Relaxed structures: NbWMo

Biaxial strain was applied to NbWMo in the (001) plane. Positive strain is tensile. Indices refer to the conventional cell of the ordered crystal (Fmm2). The atoms and the rest of the lattice relaxed, so that the only stress is the imposed one.

NbWMo (Fmm2), +1.2% biaxial strain in the (001) plane, relaxed in PBEsol (VASP):
{"group": "Fmm2", "cell": {"a": 3.213, "b": 4.567, "c": 13.333}, "sites": [["Mo", "4a", 0, 0, 0.0025], ["Nb", "4a", 0, 0, 0.3338], ["W", "4a", 0, 0, 0.6637]]}

NbWMo (Fmm2), +2.4% biaxial strain in the (001) plane, relaxed in PBEsol (VASP):
{"group": "Fmm2", "cell": {"a": 3.251, "b": 4.621, "c": 13.188}, "sites": [["Mo", "4a", 0, 0, 0.0026], ["Nb", "4a", 0, 0, 0.3338], ["W", "4a", 0, 0, 0.6637]]}

NbWMo (Fmm2), +3.6% biaxial strain in the (001) plane, relaxed in PBEsol (VASP):
{"group": "Fmm2", "cell": {"a": 3.289, "b": 4.675, "c": 13.039}, "sites": [["Mo", "4a", 0, 0, 0.9973], ["Nb", "4a", 0, 0, 0.6662], ["W", "4a", 0, 0, 0.3364]]}

NbWMo (Fmm2), +3.6% biaxial strain in the (001) plane, other dimensions held, relaxed in PBEsol (VASP):
{"group": "Fmm2", "cell": {"a": 3.289, "b": 4.675, "c": 13.48}, "sites": [["Mo", "4a", 0, 0, 0.9969], ["Nb", "4a", 0, 0, 0.6665], ["W", "4a", 0, 0, 0.3367]]}
